Relaxed structures: LaMnFeSi2

Films of LaMnFeSi2 with (100) faces were cut to different thicknesses. Each has the bulk's composition, and bare surfaces. The in-plane lattice was held at the bulk's, and all atoms relaxed.

LaMnFeSi2 (I-4m2), spin-polarized, relaxed in r2SCAN:
{"group": "I-4m2", "cell": {"a": 4.114, "c": 10.602}, "sites": [["Fe", "2d", 0, 0.5, 0.75], ["La", "2a", 0, 0, 0], ["Mn", "2c", 0, 0.5, 0.25], ["Si", "4e", 0, 0, 0.381]]}

LaMnFeSi2 (I-4m2), spin-polarized, relaxed in PBEsol:
{"group": "I-4m2", "cell": {"a": 3.965, "c": 10.289}, "sites": [["Fe", "2d", 0, 0.5, 0.75], ["La", "2a", 0, 0, 0], ["Mn", "2c", 0, 0.5, 0.25], ["Si", "4e", 0, 0, 0.368]]}

The (100) surface of LaMnFeSi2 (I-4m2), 4.0 Å film, spin-polarized, relaxed in r2SCAN:
10
Lattice="4.149 0 0 0 10.1736 0 0 0 14.9827" pbc="T T F"
Mn 0 2.366 6.037
Si 2.075 0.941 6.163
La 2.075 5.449 6.546
Si 2.075 8.808 6.865
Fe 0 7.87 7.423
Fe 2.075 2.783 7.559
Si 0 3.721 8.118
La 0 0.362 8.437
Si 0 6.028 8.82
Mn 2.075 7.453 8.946

The (100) surface of LaMnFeSi2 (I-4m2), 4.0 Å film, spin-polarized, relaxed in PBEsol:
10
Lattice="3.9655 0 0 0 10.2889 0 0 0 14.9827" pbc="T T F"
Si 1.983 1.011 6.1
Mn 0 2.389 6.142
La 1.983 5.513 6.68
Si 1.983 8.869 6.794
Fe 0 7.941 7.44
Fe 1.983 2.797 7.542
Si 0 3.725 8.189
La 0 0.368 8.303
Mn 1.983 7.533 8.841
Si 0 6.155 8.883

The (100) surface of LaMnFeSi2 (I-4m2), 5.9 Å film, spin-polarized, relaxed in r2SCAN:
15
Lattice="4.149 0 0 0 10.1736 0 0 0 16.9655" pbc="T T F"
Si 2.075 1.273 6.422
La 2.075 5.095 6.437
Si 2.075 8.83 6.412
Mn 0 2.503 6.549
Fe 0 7.82 6.79
La 0 -0.001 8.483
Fe 2.075 2.548 8.483
Si 0 3.877 8.483
Si 0 6.215 8.483
Mn 2.075 7.533 8.483
Fe 0 7.82 10.176
Mn 0 2.503 10.417
Si 2.075 1.273 10.544
La 2.075 5.095 10.529
Si 2.075 8.83 10.554

The (100) surface of LaMnFeSi2 (I-4m2), 5.9 Å film, spin-polarized, relaxed in PBEsol:
15
Lattice="3.9655 0 0 0 10.2889 0 0 0 16.9655" pbc="T T F"
Si 1.983 1.293 6.527
La 1.983 5.179 6.461
Si 1.983 8.948 6.512
Mn 0 2.483 6.765
Fe 0 7.848 6.931
Fe 1.983 2.677 8.483
Si 0 3.962 8.483
Si 0 6.274 8.483
Mn 1.983 7.618 8.483
La 0 10.279 8.483
Fe 0 7.848 10.034
Mn 0 2.483 10.2
Si 1.983 1.293 10.438
La 1.983 5.179 10.505
Si 1.983 8.948 10.454

The (100) surface of LaMnFeSi2 (I-4m2), 7.9 Å film, spin-polarized, relaxed in r2SCAN:
20
Lattice="4.149 0 0 0 10.1736 0 0 0 18.9482" pbc="T T F"
Si 2.075 1.39 6.394
Si 2.075 8.656 6.389
La 2.075 5.164 6.47
Mn 0 2.563 6.551
Fe 0 7.715 6.832
La 0 10.128 8.299
Fe 2.075 2.6 8.466
Si 0 3.903 8.489
Si 0 6.266 8.604
Mn 2.075 7.57 8.576
Si 2.075 1.179 10.344
Mn 0 2.483 10.373
Fe 0 7.686 10.482
Si 2.075 8.99 10.459
La 2.075 5.041 10.65
Fe 2.075 2.628 12.116
Mn 2.075 7.65 12.397
La 0 0.077 12.479
Si 0 3.57 12.56
Si 0 6.477 12.555

The (100) surface of LaMnFeSi2 (I-4m2), 7.9 Å film, spin-polarized, relaxed in PBEsol:
20
Lattice="3.9655 0 0 0 10.2889 0 0 0 18.9482" pbc="T T F"
Si 1.983 1.669 6.4
Si 1.983 8.499 6.373
La 1.983 5.234 6.57
Mn 0 2.739 6.801
Fe 0 7.626 7.006
La 0 10.265 8.082
Fe 1.983 2.728 8.509
Mn 1.983 7.559 8.553
Si 0 3.953 8.725
Si 0 6.318 8.821
Si 1.983 1.173 10.127
Si 1.983 9.097 10.223
Mn 0 2.415 10.396
Fe 0 7.873 10.439
La 1.983 5.121 10.866
Fe 1.983 2.481 11.942
Mn 1.983 7.883 12.147
La 0 0.09 12.378
Si 0 6.813 12.548
Si 0 3.354 12.575
